Pb4HgS5 (I4)

Pb4HgS5 was derived from Pb4CdS5 (I4) by replacing Cd by Hg.

VASP relaxed the cell in HSE06, with PBE PAW potentials (S, Hg, Pb_d), a 450 eV cutoff, Gaussian smearing of 0.02 eV, 25% exact exchange screened at 0.2 1/Å, and energies, forces and stresses corrected to twice the k-points along each axis by r2SCAN's change. A copy was also relaxed with r2SCAN (VASP) and the machine-learned potential PET-OMAD-S.

Computing times, on virtual CPUs of a shared Intel Xeon server
Method | k-points | One run
HSE06 (VASP) | 3×3×3 | 6.4 min on 16 CPUs
r2SCAN (VASP) | 5×5×5 | 4.8 min on 4 CPUs
rMGGAC (VASP) | 5×5×5 | 2.3 min on 4 CPUs
LAK (VASP) | 5×5×5 | 3.4 min on 8 CPUs
PET-OMAD-S | n/a | under 1 s on 1 CPU
One run is the wall time to compute the 10-atom cell from scratch, at fixed geometry with those k-points, plus any analysis of its bands, orbitals and charges, which differs between methods. Semilocal runs correct the energies, forces and stresses of HSE06 (VASP) for a coarse k-mesh, and a single run's time leaves them out.

A machine-learned potential finds that this structure, once disturbed, distorts and gains at least 32 meV per atom. Spin-orbit coupling is left out of the properties listed below, though the crystal holds Hg and Pb. The formation energy's elemental references include the S8 molecule. The HSE06 k-mesh is coarse, which can put its gap about 0.05 eV off.

{"space_group": "I4 (No. 79)", "abc_angstrom": [9.257, 9.257, 6.017], "angles": [90, 90, 90], "sites": [["S", "2a", 0, 0, 0.0187], ["S", "8c", 0.401, 0.219, 0.021], ["Hg", "2a", 0, 0, 0.4557], ["Pb", "8c", 0.3973, 0.203, 0.4936]]}

Property | Method and value
Band gap (eV) | HSE06 gives 1.03, r2SCAN gives 0.53
Formation energy (eV/atom) | HSE06 gives −0.429, r2SCAN gives −0.537, PET-OMAD-S gives −0.443
Volume per atom (Å³) | HSE06 gives 25.78, r2SCAN gives 25.77, PET-OMAD-S gives 24.67
Harmonic-mean electron mass (m_e) | HSE06 gives 0.222, r2SCAN gives 0.218

In HSE06 the gap is indirect. PBEsol in the program VASP disagrees on the band gap, giving 0.12 eV.

At 0 K, PBEsol in the program VASP finds a vibration that is very soft or unstable.